Relaxed structures: PtPd3Ge2Si2

In PtPd3Ge2Si2, a fraction x of the Pd atoms was replaced by Ir. Every composition used one cell of 8 atoms with 3 of these sites, and the atoms and the lattice relaxed.

PtPd3Ge2Si2 (Pm), relaxed in PW91 (SIESTA):
{"group": "Pm", "cell": {"a": 5.737, "b": 3.597, "c": 6.254, "beta": 90.26}, "sites": [["Ge", "1b", 0.3173, 0.5, 0.0816], ["Ge", "1b", 0.8223, 0.5, 0.4206], ["Pd", "1a", 0.5003, 0, 0.3128], ["Pd", "1a", 0.9974, 0, 0.1834], ["Pd", "1b", 0.9948, 0.5, 0.8067], ["Pt", "1b", 0.4964, 0.5, 0.6951], ["Si", "1a", 0.1906, 0, 0.5824], ["Si", "1a", 0.681, 0, 0.9174]]}

PtIrPd2Ge2Si2 (Pm), relaxed in PW91 (SIESTA):
{"group": "Pm", "cell": {"a": 5.726, "b": 3.594, "c": 6.199, "beta": 90.29}, "sites": [["Ge", "1b", 0.3209, 0.5, 0.0869], ["Ge", "1b", 0.811, 0.5, 0.414], ["Ir", "1a", 0.5001, 0, 0.3119], ["Pd", "1a", 0.9996, 0, 0.1806], ["Pd", "1b", 0, 0.5, 0.7995], ["Pt", "1b", 0.4998, 0.5, 0.7015], ["Si", "1a", 0.1958, 0, 0.5779], ["Si", "1a", 0.6728, 0, 0.9276]]}

PtIr2PdGe2Si2 (Pm), relaxed in PW91 (SIESTA):
{"group": "Pm", "cell": {"a": 5.57, "b": 3.638, "c": 6.216, "beta": 90.43}, "sites": [["Ge", "1b", 0.318, 0.5, 0.9118], ["Ge", "1b", 0.8112, 0.5, 0.5861], ["Ir", "1a", 0.4965, 0, 0.6894], ["Ir", "1b", 0.0026, 0.5, 0.2101], ["Pd", "1a", 0.9986, 0, 0.8165], ["Pt", "1b", 0.5016, 0.5, 0.2924], ["Si", "1a", 0.1851, 0, 0.4142], ["Si", "1a", 0.6864, 0, 0.0795]]}

PtIr3Ge2Si2 (Pm), relaxed in PW91 (SIESTA):
{"group": "Pm", "cell": {"a": 5.595, "b": 3.556, "c": 6.289, "beta": 90.45}, "sites": [["Ge", "1b", 0.3115, 0.5, 0.9168], ["Ge", "1b", 0.8185, 0.5, 0.5802], ["Ir", "1a", 0.4965, 0, 0.6969], ["Ir", "1a", 0.9971, 0, 0.8053], ["Ir", "1b", 0.0047, 0.5, 0.2099], ["Pt", "1b", 0.5039, 0.5, 0.2889], ["Si", "1a", 0.1752, 0, 0.4296], ["Si", "1a", 0.6927, 0, 0.0725]]}
